Relaxed structures: RbPCl6

In RbPCl6, every Cl atom was replaced by F, Br or I. Each began in the structure of RbPCl6, and the atoms and the lattice relaxed within its symmetry.

RbPCl6 (C2/m), relaxed in vdW-DF2 (VASP) (doubtful: it relaxed to a cell whose proportions differ from the given one's by over 8%):
{"group": "C2/m", "cell": {"a": 10.913, "b": 6.77, "c": 7.511, "beta": 123.98}, "sites": [["Cl", "4i", 0.1508, 0.5, 0.3912], ["Cl", "8j", 0.1378, 0.2675, 0.7414], ["P", "2d", 0, 0.5, 0.5], ["Rb", "2a", 0, 0, 0]]}

RbPCl6 (C2/m), relaxed in AM05 (VASP):
{"group": "C2/m", "cell": {"a": 10.834, "b": 7.695, "c": 8.045, "beta": 128.88}, "sites": [["Cl", "4i", 0.1712, 0.5, 0.4486], ["Cl", "8j", 0.1338, 0.3014, 0.7411], ["P", "2d", 0, 0.5, 0.5], ["Rb", "2a", 0, 0, 0]]}

RbPCl6 (C2/m), relaxed in r2SCAN (our DFT code):
{"group": "C2/m", "cell": {"a": 10.557, "b": 6.952, "c": 7.721, "beta": 125.59}, "sites": [["Cl", "4i", 0.1703, 0.5, 0.433], ["Cl", "8j", 0.1312, 0.2794, 0.7398], ["P", "2d", 0, 0.5, 0.5], ["Rb", "2a", 0, 0, 0]]}

RbPCl6 (C2/m), relaxed in HSE06 (our DFT code):
{"group": "C2/m", "cell": {"a": 10.754, "b": 7.288, "c": 7.898, "beta": 126.92}, "sites": [["Cl", "4i", 0.1673, 0.5, 0.4381], ["Cl", "8j", 0.1311, 0.2909, 0.7371], ["P", "2d", 0, 0.5, 0.5], ["Rb", "2a", 0, 0, 0]]}

RbPCl6 (C2/m), relaxed in HSE12 (our DFT code):
{"group": "C2/m", "cell": {"a": 10.779, "b": 7.183, "c": 7.823, "beta": 126.51}, "sites": [["Cl", "4i", 0.1629, 0.5, 0.431], ["Cl", "8j", 0.1314, 0.2886, 0.7363], ["P", "2d", 0, 0.5, 0.5], ["Rb", "2a", 0, 0, 0]]}

RbPCl6 (C2/m), relaxed in LDA (CP2K):
{"group": "C2/m", "cell": {"a": 10.251, "b": 6.495, "c": 7.395, "beta": 125.12}, "sites": [["Cl", "4i", 0.1655, 0.5, 0.4138], ["Cl", "8j", 0.139, 0.2656, 0.7448], ["P", "2d", 0, 0.5, 0.5], ["Rb", "2a", 0, 0, 0]]}

RbPBr6 (C2/m), relaxed in r2SCAN (our DFT code):
{"group": "C2/m", "cell": {"a": 10.891, "b": 7.647, "c": 8.237, "beta": 125.88}, "sites": [["Br", "4i", 0.1899, 0.5, 0.4485], ["Br", "8j", 0.1343, 0.2802, 0.7509], ["P", "2d", 0, 0.5, 0.5], ["Rb", "2a", 0, 0, 0]]}

RbPBr6 (C2/m), relaxed in HSE12 (our DFT code):
{"group": "C2/m", "cell": {"a": 11.159, "b": 8.006, "c": 8.49, "beta": 128.06}, "sites": [["Br", "4i", 0.1849, 0.5, 0.4548], ["Br", "8j", 0.1354, 0.2926, 0.7467], ["P", "2d", 0, 0.5, 0.5], ["Rb", "2a", 0, 0, 0]]}

RbPBr6 (C2/m), relaxed in LDA (CP2K) (doubtful: it relaxed to a cell whose proportions differ from the given one's by over 8%):
{"group": "C2/m", "cell": {"a": 10.439, "b": 7.139, "c": 7.995, "beta": 124.91}, "sites": [["Br", "4i", 0.1917, 0.5, 0.435], ["Br", "8j", 0.1415, 0.2644, 0.7553], ["P", "2d", 0, 0.5, 0.5], ["Rb", "2a", 0, 0, 0]]}

RbPI6 (C2/m), unstable to distortion according to a learned potential, relaxed in HSE12 (our DFT code):
{"group": "C2/m", "cell": {"a": 12.334, "b": 9.683, "c": 8.816, "beta": 131.42}, "sites": [["I", "4i", 0.1906, 0.5, 0.4469], ["I", "8j", 0.1526, 0.3031, 0.7805], ["P", "2d", 0, 0.5, 0.5], ["Rb", "2a", 0, 0, 0]]}

RbPBr6 (C2/m), held on the lattice of RbPCl6, relaxed in PBEsol (our DFT code):
{"group": "C2/m", "cell": {"a": 10.457, "b": 7.014, "c": 7.645, "beta": 126.09}, "sites": [["Br", "4i", 0.1851, 0.5, 0.4222], ["Br", "8j", 0.1441, 0.2651, 0.7619], ["P", "2d", 0, 0.5, 0.5], ["Rb", "2a", 0, 0, 0]]}

RbPBr6 (C2/m), held on the lattice of RbPCl6, relaxed in r2SCAN (our DFT code):
{"group": "C2/m", "cell": {"a": 10.569, "b": 6.94, "c": 7.719, "beta": 125.63}, "sites": [["Br", "4i", 0.1825, 0.5, 0.4217], ["Br", "8j", 0.1412, 0.2622, 0.7577], ["P", "2d", 0, 0.5, 0.5], ["Rb", "2a", 0, 0, 0]]}

RbPBr6 (C2/m), held on the lattice of RbPCl6, relaxed in HSE06 (our DFT code):
{"group": "C2/m", "cell": {"a": 10.739, "b": 7.28, "c": 7.878, "beta": 126.75}, "sites": [["Br", "4i", 0.1815, 0.5, 0.4298], ["Br", "8j", 0.1408, 0.2734, 0.7557], ["P", "2d", 0, 0.5, 0.5], ["Rb", "2a", 0, 0, 0]]}

RbPBr6 (C2/m), held on the lattice of RbPCl6, relaxed in HSE12 (our DFT code):
{"group": "C2/m", "cell": {"a": 10.713, "b": 7.268, "c": 7.877, "beta": 126.85}, "sites": [["Br", "4i", 0.182, 0.5, 0.431], ["Br", "8j", 0.1406, 0.2736, 0.7551], ["P", "2d", 0, 0.5, 0.5], ["Rb", "2a", 0, 0, 0]]}

RbPBr6 (C2/m), held on the lattice of RbPCl6, relaxed in LDA (CP2K):
{"group": "C2/m", "cell": {"a": 10.246, "b": 6.496, "c": 7.395, "beta": 125.12}, "sites": [["Br", "4i", 0.18, 0.5, 0.4051], ["Br", "8j", 0.1459, 0.2494, 0.7612], ["P", "2d", 0, 0.5, 0.5], ["Rb", "2a", 0, 0, 0]]}
